Relaxed structures: BaTiSe3

Films of BaTiSe3 with (11-20) faces were cut to different thicknesses. Each has the bulk's composition, and bare surfaces. Indices refer to the conventional cell of the ordered crystal (P3m1). The in-plane lattice was held at the bulk's, and all atoms relaxed.

BaTiSe3 (P3m1), relaxed in PBEsol (GPAW):
{"group": "P3m1", "cell": {"a": 4.523, "c": 7.402}, "sites": [["Ba", "1b", "1/3", "2/3", 0.8153], ["Se", "1a", 0, 0, 0.5784], ["Se", "1b", "1/3", "2/3", 0.2731], ["Se", "1c", "2/3", "1/3", 0.0798], ["Ti", "1a", 0, 0, 0.2535]]}

The (11-20) surface of BaTiSe3 (P3m1), 4.5 Å film, relaxed in PBEsol (GPAW):
10
Lattice="7.4022 0 0 0 7.8341 0 0 0 15.2615" pbc="T T F"
Se 4.793 3.324 5.122
Ba 1.907 4.144 6.083
Se 3.351 6.9 6.692
Se 6.798 0.946 7.221
Ti 5.357 2.965 7.307
Se 6.798 4.863 8.041
Ti 5.357 6.882 7.954
Se 3.351 2.983 8.57
Ba 1.907 0.227 9.178
Se 4.793 7.242 10.14

The (11-20) surface of BaTiSe3 (P3m1), 6.8 Å film, relaxed in PBEsol (GPAW):
15
Lattice="7.4022 0 0 0 7.8341 0 0 0 17.523" pbc="T T F"
Se 7.164 7.081 5.534
Ba 1.724 4.558 6.117
Se 3.325 7.198 6.337
Se 5.008 3.938 6.411
Ti 5.483 6.395 6.946
Ba 1.375 0.124 8.762
Se 5.584 0.719 8.762
Se 2.485 3.057 8.762
Ti 4.926 3.114 8.762
Se 6.841 5.152 8.762
Ti 5.483 6.395 10.577
Se 5.008 3.938 11.112
Se 3.325 7.198 11.186
Ba 1.724 4.558 11.406
Se 7.164 7.081 11.989

The (11-20) surface of BaTiSe3 (P3m1), 9.0 Å film, relaxed in PBEsol (GPAW):
20
Lattice="7.4022 0 0 0 7.8341 0 0 0 19.7846" pbc="T T F"
Se 5.461 4.487 5.715
Ba 1.469 4.276 5.808
Se 3.23 6.852 6.378
Se 6.52 0.993 6.942
Ti 5.389 6.583 7.385
Se 3.009 2.457 7.72
Ti 5.371 3.037 7.658
Se 7.246 4.955 8.381
Ba 1.756 7.579 9.061
Se 4.962 7.091 9.627
Se 4.962 3.174 10.157
Ba 1.756 3.662 10.724
Se 7.246 1.038 11.404
Se 3.009 6.374 12.064
Ti 5.371 6.954 12.126
Ti 5.389 2.666 12.4
Se 6.52 4.91 12.843
Se 3.23 2.935 13.407
Ba 1.469 0.359 13.977
Se 5.461 0.57 14.07
